Relaxed structures: Hf2Au

Films of Hf2Au with (001) faces were cut to different thicknesses. Each has the bulk's composition, and bare surfaces. The in-plane lattice was held at the bulk's, and all atoms relaxed.

The (001) surface of Hf2Au (I4/mmm), 5.8 Å film, relaxed in PBEsol (VASP):
3
Lattice="3.2058 0 0 0 3.2058 0 0 0 16.73" pbc="T T F"
Hf 0 0 6.58
Au 1.603 1.603 8.365
Hf 0 0 10.15

The (001) surface of Hf2Au (I4/mmm), 11.5 Å film, relaxed in PBEsol (VASP):
6
Lattice="3.2058 0 0 0 3.2058 0 0 0 22.4903" pbc="T T F"
Hf 0 0 6.579
Au 1.603 1.603 8.406
Hf 0 0 10.236
Hf 1.603 1.603 12.255
Au 0 0 14.085
Hf 1.603 1.603 15.911

The (001) surface of Hf2Au (I4/mmm), 17.3 Å film, relaxed in PBEsol (VASP):
9
Lattice="3.2058 0 0 0 3.2058 0 0 0 28.2506" pbc="T T F"
Hf 0 0 6.574
Au 1.603 1.603 8.398
Hf 0 0 10.234
Hf 1.603 1.603 12.258
Au 0 0 14.125
Hf 1.603 1.603 15.993
Hf 0 0 18.017
Au 1.603 1.603 19.852
Hf 0 0 21.676
